Tetragonal Ba4AuGa from first principles

Ba4AuGa was modelled from Sr4AuGa (P4/mmm) by replacing Sr by Ba.

r2SCAN: meta-GGA DFT (our DFT code), gave the structure
HSE06: hybrid DFT (our DFT code), relaxed for itself

Computing times, on virtual CPUs of a shared AMD EPYC server
Method | k-points | One run
r2SCAN (our DFT code) | 9×9×3 | 56 s on 1 CPU
r2SCAN+SOC (our DFT code) | 9×9×3 | 1.9 min on 8 CPUs
HSE06 (our DFT code) | 7×7×3 | 57 s on 4 CPUs
One run is the wall time to compute the 6-atom cell from scratch, at fixed geometry with those k-points, plus any analysis of its bands, orbitals and charges, which differs between methods.

The plasma energy is the unscreened one, from the bands' slopes on the Fermi surface, which was sampled on a fine grid of its own, and not on the k-mesh. It is not the plasmon's energy, which is shifted by transitions between bands. Among metals that have been measured, Drude fits to optical data mostly come within 10% of such values for simple and noble metals. They are up to about 40% lower for transition metals and their compounds, and lower still for strongly correlated ones. The mean over directions is a root mean square. Spin-orbit coupling can matter with Au: in tests on metals with 5d elements, it lowered the plasma energy by 5% typically and 17% at most. The resistivity is only the part that phonons cause in a perfect, ordered crystal, by the Boltzmann equation with harmonic phonons and no thermal expansion. In tests, half of 74 compounds measured 1.1 to 2 times r2SCAN's value, or 1.2 to 2.1 times PBEsol's, in part from their defects. A quarter measured more, carbides often several times as much, and a few about a third less than was computed. Spin-orbit coupling is left out, and can matter with Au: in tests with Ta, W, Re, Ir and Pt, leaving it out put the resistivity 4 to 36% low. With a mean free path under about 3 nm a real metal's resistivity begins to saturate. That is left out, and may be why PBEsol puts titanium's and vanadium's about 25% high. Vanadium's is 60% high in r2SCAN, which makes its coupling too strong. The mean over directions is the inverse of the mean conductivity, and is near a polycrystal's value. HSE06 tends to make a metal's bands too wide and its moments too large, so a GGA is often nearer to measurement.

Tetragonal, P4/mmm (No. 123), with a = 4.094 Å, c = 15.563 Å
Ga 1d (1/2, 1/2, 1/2)
Ba 2g (0, 0, 0.3774), 2h (1/2, 1/2, 0.1198)
Au 1a (0, 0, 0)

Property | Method and value
Formation energy (eV/atom) | r2SCAN gives −0.427, HSE06 gives −0.372
Volume per atom (Å³) | r2SCAN gives 43.48, HSE06 gives 44.21
Resistivity from phonons at 300 K (mean over directions), in μΩ cm | r2SCAN gives 77.9
Drude plasma energy (mean over directions), in eV | r2SCAN gives 3.01

It has no band gap in r2SCAN. It has none in HSE06 either. Local-orbital WC in the program SIESTA disagrees on the volume per atom, giving 38.71 Å³. PBEsol in our DFT code disagrees on the volume per atom, giving 40.12 Å³.

At 0 K, r2SCAN finds no imaginary vibration in a supercell of 108 atoms.